CaLiSi (P4/nmm)

CaLiSi was modelled from CaMnSi (P4/nmm) by replacing Mn by Li.

PBEsol: plane-wave DFT (GPAW), gave the structure

Computing times, on virtual CPUs of a shared server
Method | k-points | One run
PBEsol (GPAW) | 10×10×5 | 69 s on 2 CPUs
r2SCAN (VASP) | 10×10×5 | not given
One run is the wall time to compute the 6-atom cell from scratch, at fixed geometry with those k-points, plus any analysis of its bands, orbitals and charges, which differs between methods.

A machine-learned potential finds that this structure, once disturbed, distorts and gains at least 60 meV per atom. The density of states is a broadened average over interpolated bands, and can be 20% or more from the value at the Fermi level itself.

Method | Formation energy (eV/atom) | Volume per atom (Å³) | Density of states at E_F (states/eV per atom)
PBEsol | −0.309 | 21.48 | 0.49

It has no band gap in PBEsol, and the states at the Fermi level are mainly Si p. The machine-learned potential MACE-MPA-0 has no result, as it relaxes the crystal to another structure.

The crystal is tetragonal (P4/nmm). Its primitive cell in JSON:
{"lattice_angstrom": [[4.0814, 0.0, 0.0], [0.0, 4.0814, 0.0], [0.0, 0.0, 7.7369]], "species": ["Si", "Si", "Ca", "Ca", "Li", "Li"], "fractional": [[0.0, 0.5, 0.7642], [0.5, 0.0, 0.2358], [0.0, 0.5, 0.3491], [0.5, 0.0, 0.6509], [0.5, 0.5, 0.0], [0.0, 0.0, 0.0]]}